Tetragonal Ca2Al3As3 from first principles

Ca2Al3As3 was derived from Ca2In3As3 (P4mm; itself made from CaSn3 by substitution) by replacing In by Al.

The DFT code relaxed the cell in PBEsol, with the DFT code's soft PAW datasets, plane waves to 420 eV, Gaussian smearing of 0.1 eV. A copy was also relaxed with the machine-learned potential SevenNet-0.

Computing times, on virtual CPUs of a shared Intel Xeon (Granite Rapids) server
Method | k-points | One run
PBEsol | 9×9×4 | 23 s on 1 CPU
SevenNet-0 | n/a | under 1 s on 1 CPU
One run is the wall time to compute the 8-atom cell from scratch, at fixed geometry with those k-points, plus any analysis of its bands, orbitals and charges, which differs between methods.

The density of states is a broadened average over interpolated bands, and can be 20% or more from the value at the Fermi level itself.

{"space_group": "P4mm (No. 99)", "abc_angstrom": [4.158, 4.158, 9.25], "angles": [90, 90, 90], "sites": [["Ca", "1a", 0, 0, 0.9569], ["Ca", "1a", 0, 0, 0.5018], ["As", "1b", 0.5, 0.5, 0.0755], ["As", "2c", 0, 0.5, 0.7188], ["Al", "2c", 0, 0.5, 0.2627], ["Al", "1b", 0.5, 0.5, 0.5029]]}

Property | Method and value
Formation energy (eV/atom) | PBEsol gives −0.450, SevenNet-0 gives −0.456
Volume per atom (Å³) | PBEsol gives 19.99, SevenNet-0 gives 21.22
Bulk modulus (GPa) | SevenNet-0 gives 51
Density of states at E_F (states/eV per atom) | PBEsol gives 0.25

It has no band gap in PBEsol.

At 0 K, SevenNet-0 finds it unstable, with imaginary vibration in a supercell of 32 atoms (down to 60i cm⁻¹).